Crystal record: Lu4SiGe3O14 (R-3m)

Lu4SiGe3O14 was modelled from In2Si2O7 (Fd-3m) by replacing 75% of the Si by Ge in an ordered pattern, then replacing In by Lu.

The geometry is from r2SCAN (our DFT code, 500 eV cutoff) under symmetry constraints. Single-point runs followed with the hybrid HSE06 (VASP) and the hybrid DD-r2SCANH+SOC (our DFT code). Values from PBEsol (our DFT code) follow a separate relaxation.

Computing times, on virtual CPUs of a shared AMD EPYC server
Method | k-points | One run
r2SCAN (our DFT code) | 4×4×4 | 52 s on 1 CPU
PBEsol (our DFT code) | 4×4×4 | 29 s on 1 CPU
SCAN+rVV10 (VASP) | 4×4×4 | not given
r2SCAN+D3(BJ) (our DFT code) | 4×4×4 | 52 s on 4 CPUs
HSE06 (VASP) | 2×2×2 | not given
DD-r2SCANH+SOC (our DFT code) | 2×2×2 | 2.7 min on 4 CPUs
HSE06+BSE (VASP) | 4×4×4 | not given
One run is the wall time to compute the 22-atom cell from scratch, at fixed geometry with those k-points, plus any analysis of its bands, orbitals and charges, which differs between methods. One run of DD-r2SCANH+SOC (our DFT code) leaves out the run for its permittivity. The time of a method with +BSE in its name includes its semilocal bands and screening, but not the run whose gap it borrows.

DD-r2SCANH is a dielectric-dependent global hybrid on r2SCAN, whose share of exact exchange is 1/ε∞. By the cell's electronic permittivity in r2SCAN, 1/ε∞ is 24.8%.

Trigonal, R-3m (No. 166, hexagonal axes), with a = 6.888 Å, c = 16.863 Å
O 6c (0, 0, 0.3746), 18h (0.1356, 0.2712, 0.1948), 18h (0.2578, 0.1289, 0.0568)
Ge 9d (0, 1/2, 1/2)
Si 3a (0, 0, 0)
Lu 9e (0, 1/2, 0), 3b (0, 0, 1/2)

Lu has 8 O at 2.11 to 2.44 Å; Si has 6 O at 1.81 Å; Ge has 6 O at 1.89 to 1.91 Å.

Band gap (eV): r2SCAN gives 4.34, HSE06 gives 5.56, PBEsol gives 3.52, DD-r2SCANH+SOC gives 6.76
Formation energy (eV/atom): r2SCAN gives −2.972, PBEsol gives −2.815
Volume per atom (Å³): r2SCAN gives 10.50, PBEsol gives 10.50
Mean static permittivity: r2SCAN gives 18.8, PBEsol gives 19.7
Bulk modulus (GPa): PBEsol gives 221
Harmonic-mean electron mass (m_e): r2SCAN gives 0.358, PBEsol gives 0.343
Harmonic-mean hole mass (m_e): r2SCAN gives 1.56, PBEsol gives 1.53

In r2SCAN the gap is indirect; the valence edge is mainly O p; the conduction edge is mainly Ge s and O s. Excitons were added by the Bethe-Salpeter equation (HSE06+BSE, in VASP), on r2SCAN bands moved rigidly to the gap of HSE06. The equation's k-mesh and limited bands can put its refractive index 5% off, or 10% near the absorption edge. HSE06's gap is often 1 to 3 eV too narrow in a wide-gap crystal, and about 1 eV in a thin film, which puts the excitons too low by as much, and an index up to 15% too high. In HSE06+BSE, the mean refractive index at 589 nm is 1.99.

At 0 K, r2SCAN finds a vibration that is very soft or unstable.